Relaxed structures: Lu

Films of Lu with (0001) faces were cut to different thicknesses. Each has the bulk's composition, and bare surfaces. The in-plane lattice was held at the bulk's, and all atoms relaxed.

The (0001) surface of Lu (P63/mmc), 5.5 Å film, relaxed in PBE (VASP):
2
Lattice="3.5065 0 0 -1.7533 3.0368 0 0 0 15.7363" pbc="T T F"
Lu 1.753 1.012 6.568
Lu 0 2.025 9.169

The (0001) surface of Lu (P63/mmc), 10.9 Å film, relaxed in PBE (VASP):
4
Lattice="3.5065 0 0 -1.7533 3.0368 0 0 0 21.209" pbc="T T F"
Lu 1.753 1.012 6.529
Lu 0 2.025 9.222
Lu 1.753 1.012 11.987
Lu 0 2.025 14.68

The (0001) surface of Lu (P63/mmc), 16.4 Å film, relaxed in PBE (VASP):
6
Lattice="3.5065 0 0 -1.7533 3.0368 0 0 0 26.6816" pbc="T T F"
Lu 1.753 1.012 6.515
Lu 0 2.025 9.212
Lu 1.753 1.012 11.967
Lu 0 2.025 14.714
Lu 1.753 1.012 17.47
Lu 0 2.025 20.166

The (0001) surface of Lu (P63/mmc), 21.9 Å film, relaxed in PBE (VASP):
8
Lattice="3.5065 0 0 -1.7533 3.0368 0 0 0 32.1542" pbc="T T F"
Lu 1.753 1.012 6.518
Lu 0 2.025 9.217
Lu 1.753 1.012 11.972
Lu 0 2.025 14.71
Lu 1.753 1.012 17.444
Lu 0 2.025 20.182
Lu 1.753 1.012 22.937
Lu 0 2.025 25.636
